Relaxed structures: Mo3VS7Te

In Mo3VS7Te, every V atom was replaced by Ti, Zr, Ta or Pt. Each began in the structure of Mo3VS7Te, and the atoms and the lattice relaxed within its symmetry.

Mo3VS7Te (Pm), relaxed in rev-vdW-DF2 (Quantum ESPRESSO):
{"group": "Pm", "cell": {"a": 5.56, "b": 3.219, "c": 12.421, "beta": 90.29}, "sites": [["Mo", "1a", 0.3272, 0, 0.2618], ["Mo", "1a", 0.6665, 0, 0.7444], ["Mo", "1b", 0.8381, 0.5, 0.2624], ["S", "1a", 0.3264, 0, 0.6246], ["S", "1a", 0.3278, 0, 0.8643], ["S", "1a", 0.6666, 0, 0.3829], ["S", "1b", 0.1641, 0.5, 0.137], ["S", "1b", 0.1688, 0.5, 0.3876], ["S", "1b", 0.8387, 0.5, 0.6227], ["S", "1b", 0.8428, 0.5, 0.8657], ["Te", "1a", 0.6632, 0, 0.1027], ["V", "1b", 0.1698, 0.5, 0.744]]}

Mo3VS7Te (Pm), relaxed in optPBE-vdW (VASP):
{"group": "Pm", "cell": {"a": 5.622, "b": 3.254, "c": 12.787, "beta": 90.29}, "sites": [["Mo", "1a", 0.3275, 0, 0.2615], ["Mo", "1a", 0.6658, 0, 0.7444], ["Mo", "1b", 0.8387, 0.5, 0.2619], ["S", "1a", 0.3262, 0, 0.6278], ["S", "1a", 0.328, 0, 0.8613], ["S", "1a", 0.6669, 0, 0.3791], ["S", "1b", 0.1647, 0.5, 0.1401], ["S", "1b", 0.1693, 0.5, 0.3841], ["S", "1b", 0.8379, 0.5, 0.6259], ["S", "1b", 0.8417, 0.5, 0.8626], ["Te", "1a", 0.6637, 0, 0.1073], ["V", "1b", 0.1697, 0.5, 0.744]]}

Mo3TiS7Te (Pm), relaxed in rev-vdW-DF2 (Quantum ESPRESSO):
{"group": "Pm", "cell": {"a": 5.642, "b": 3.248, "c": 12.404, "beta": 90.05}, "sites": [["Mo", "1a", 0.3269, 0, 0.2621], ["Mo", "1a", 0.6628, 0, 0.7441], ["Mo", "1b", 0.8395, 0.5, 0.2624], ["S", "1a", 0.3327, 0, 0.8694], ["S", "1a", 0.3336, 0, 0.6198], ["S", "1a", 0.6658, 0, 0.3814], ["S", "1b", 0.1655, 0.5, 0.1377], ["S", "1b", 0.1674, 0.5, 0.3868], ["S", "1b", 0.8301, 0.5, 0.622], ["S", "1b", 0.8324, 0.5, 0.8662], ["Te", "1a", 0.665, 0, 0.1038], ["Ti", "1b", 0.1784, 0.5, 0.7443]]}

Mo3TiS7Te (Pm), relaxed in optPBE-vdW (VASP):
{"group": "Pm", "cell": {"a": 5.706, "b": 3.282, "c": 12.787, "beta": 90.06}, "sites": [["Mo", "1a", 0.3272, 0, 0.2618], ["Mo", "1a", 0.6631, 0, 0.744], ["Mo", "1b", 0.8401, 0.5, 0.262], ["S", "1a", 0.3329, 0, 0.8657], ["S", "1a", 0.3334, 0, 0.6233], ["S", "1a", 0.6661, 0, 0.3777], ["S", "1b", 0.1659, 0.5, 0.1411], ["S", "1b", 0.1681, 0.5, 0.3833], ["S", "1b", 0.8292, 0.5, 0.6251], ["S", "1b", 0.8313, 0.5, 0.8631], ["Te", "1a", 0.6652, 0, 0.1087], ["Ti", "1b", 0.1776, 0.5, 0.7442]]}

Mo3ZrS7Te (Pm), relaxed in rev-vdW-DF2 (Quantum ESPRESSO):
{"group": "Pm", "cell": {"a": 5.748, "b": 3.303, "c": 12.443, "beta": 90.34}, "sites": [["Mo", "1a", 0.327, 0, 0.7385], ["Mo", "1a", 0.6613, 0, 0.2553], ["Mo", "1b", 0.8419, 0.5, 0.738], ["S", "1a", 0.3419, 0, 0.1236], ["S", "1a", 0.347, 0, 0.3861], ["S", "1a", 0.6652, 0, 0.6216], ["S", "1b", 0.1668, 0.5, 0.6153], ["S", "1b", 0.1683, 0.5, 0.8611], ["S", "1b", 0.8167, 0.5, 0.132], ["S", "1b", 0.8172, 0.5, 0.3789], ["Te", "1a", 0.6686, 0, 0.8941], ["Zr", "1b", 0.1781, 0.5, 0.2555]]}

Mo3ZrS7Te (Pm), relaxed in optPBE-vdW (VASP):
{"group": "Pm", "cell": {"a": 5.811, "b": 3.338, "c": 12.817, "beta": 90.34}, "sites": [["Mo", "1a", 0.3275, 0, 0.7387], ["Mo", "1a", 0.6614, 0, 0.2556], ["Mo", "1b", 0.8425, 0.5, 0.7383], ["S", "1a", 0.3414, 0, 0.1275], ["S", "1a", 0.346, 0, 0.3826], ["S", "1a", 0.6656, 0, 0.6249], ["S", "1b", 0.1676, 0.5, 0.6185], ["S", "1b", 0.169, 0.5, 0.8578], ["S", "1b", 0.8155, 0.5, 0.1353], ["S", "1b", 0.8167, 0.5, 0.3758], ["Te", "1a", 0.6692, 0, 0.8893], ["Zr", "1b", 0.1776, 0.5, 0.2556]]}

Mo3TaS7Te (Pm), relaxed in rev-vdW-DF2 (Quantum ESPRESSO):
{"group": "Pm", "cell": {"a": 5.629, "b": 3.261, "c": 12.51, "beta": 90.09}, "sites": [["Mo", "1a", 0.3279, 0, 0.7386], ["Mo", "1a", 0.6644, 0, 0.2552], ["Mo", "1b", 0.8403, 0.5, 0.738], ["S", "1a", 0.3344, 0, 0.1297], ["S", "1a", 0.3369, 0, 0.3808], ["S", "1a", 0.6662, 0, 0.6198], ["S", "1b", 0.1674, 0.5, 0.8616], ["S", "1b", 0.1685, 0.5, 0.6146], ["S", "1b", 0.8287, 0.5, 0.3789], ["S", "1b", 0.829, 0.5, 0.1323], ["Ta", "1b", 0.1687, 0.5, 0.2558], ["Te", "1a", 0.6674, 0, 0.8948]]}

Mo3TaS7Te (Pm), relaxed in optPBE-vdW (VASP):
{"group": "Pm", "cell": {"a": 5.691, "b": 3.295, "c": 12.873, "beta": 90.1}, "sites": [["Mo", "1a", 0.3281, 0, 0.7388], ["Mo", "1a", 0.6641, 0, 0.2554], ["Mo", "1b", 0.8408, 0.5, 0.7384], ["S", "1a", 0.334, 0, 0.1331], ["S", "1a", 0.3363, 0, 0.3775], ["S", "1a", 0.6664, 0, 0.6232], ["S", "1b", 0.168, 0.5, 0.8584], ["S", "1b", 0.1689, 0.5, 0.6178], ["S", "1b", 0.8286, 0.5, 0.1355], ["S", "1b", 0.8287, 0.5, 0.3757], ["Ta", "1b", 0.1684, 0.5, 0.2558], ["Te", "1a", 0.6677, 0, 0.8903]]}

Mo3PtS7Te (Pm), relaxed in rev-vdW-DF2 (Quantum ESPRESSO):
{"group": "Pm", "cell": {"a": 5.656, "b": 3.322, "c": 12.755, "beta": 95.98}, "sites": [["Mo", "1a", 0.3099, 0, 0.2627], ["Mo", "1a", 0.6684, 0, 0.7632], ["Mo", "1b", 0.8218, 0.5, 0.2618], ["Pt", "1b", 0.267, 0.5, 0.7131], ["S", "1a", 0.2987, 0, 0.843], ["S", "1a", 0.39, 0, 0.6024], ["S", "1a", 0.678, 0, 0.3781], ["S", "1b", 0.1229, 0.5, 0.1425], ["S", "1b", 0.1786, 0.5, 0.3839], ["S", "1b", 0.8002, 0.5, 0.8904], ["S", "1b", 0.8521, 0.5, 0.6507], ["Te", "1a", 0.6123, 0, 0.1083]]}

Mo3PtS7Te (Pm), relaxed in optPBE-vdW (VASP):
{"group": "Pm", "cell": {"a": 5.722, "b": 3.356, "c": 13.102, "beta": 96.06}, "sites": [["Mo", "1a", 0.3062, 0, 0.2623], ["Mo", "1a", 0.6718, 0, 0.7631], ["Mo", "1b", 0.8188, 0.5, 0.2614], ["Pt", "1b", 0.2715, 0.5, 0.7135], ["S", "1a", 0.3037, 0, 0.8402], ["S", "1a", 0.3933, 0, 0.6055], ["S", "1a", 0.6742, 0, 0.3748], ["S", "1b", 0.1192, 0.5, 0.145], ["S", "1b", 0.1755, 0.5, 0.3808], ["S", "1b", 0.801, 0.5, 0.8875], ["S", "1b", 0.8562, 0.5, 0.6535], ["Te", "1a", 0.6087, 0, 0.1125]]}

Mo3ZrS7Te (Pm), held on the lattice of Mo3VS7Te, relaxed in r2SCAN+D3(BJ) (VASP):
{"group": "Pm", "cell": {"a": 5.562, "b": 3.218, "c": 12.42, "beta": 90.22}, "sites": [["Mo", "1a", 0.3312, 0, 0.2615], ["Mo", "1a", 0.6566, 0, 0.7445], ["Mo", "1b", 0.8425, 0.5, 0.2621], ["S", "1a", 0.3393, 0, 0.8785], ["S", "1a", 0.3396, 0, 0.611], ["S", "1a", 0.6703, 0, 0.381], ["S", "1b", 0.1687, 0.5, 0.1376], ["S", "1b", 0.1724, 0.5, 0.3858], ["S", "1b", 0.8138, 0.5, 0.6199], ["S", "1b", 0.8179, 0.5, 0.8687], ["Te", "1a", 0.6687, 0, 0.1054], ["Zr", "1b", 0.1788, 0.5, 0.7441]]}

Mo3ZrS7Te (Pm), held on the lattice of Mo3VS7Te, relaxed in rev-vdW-DF2 (Quantum ESPRESSO):
{"group": "Pm", "cell": {"a": 5.56, "b": 3.219, "c": 12.421, "beta": 90.28}, "sites": [["Mo", "1a", 0.3316, 0, 0.2614], ["Mo", "1a", 0.658, 0, 0.7448], ["Mo", "1b", 0.8425, 0.5, 0.2622], ["S", "1a", 0.3394, 0, 0.6102], ["S", "1a", 0.3395, 0, 0.8798], ["S", "1a", 0.671, 0, 0.3823], ["S", "1b", 0.1683, 0.5, 0.1366], ["S", "1b", 0.1727, 0.5, 0.3869], ["S", "1b", 0.8133, 0.5, 0.6188], ["S", "1b", 0.8185, 0.5, 0.8702], ["Te", "1a", 0.6683, 0, 0.1028], ["Zr", "1b", 0.1769, 0.5, 0.7442]]}

Mo3ZrS7Te (Pm), held on the lattice of Mo3VS7Te, relaxed in optPBE-vdW (VASP):
{"group": "Pm", "cell": {"a": 5.622, "b": 3.254, "c": 12.789, "beta": 90.29}, "sites": [["Mo", "1a", 0.3315, 0, 0.2614], ["Mo", "1a", 0.6582, 0, 0.7444], ["Mo", "1b", 0.8428, 0.5, 0.262], ["S", "1a", 0.3388, 0, 0.6137], ["S", "1a", 0.3396, 0, 0.8757], ["S", "1a", 0.671, 0, 0.3788], ["S", "1b", 0.1686, 0.5, 0.14], ["S", "1b", 0.1729, 0.5, 0.3837], ["S", "1b", 0.8131, 0.5, 0.6219], ["S", "1b", 0.8176, 0.5, 0.8667], ["Te", "1a", 0.6683, 0, 0.1076], ["Zr", "1b", 0.1775, 0.5, 0.7441]]}
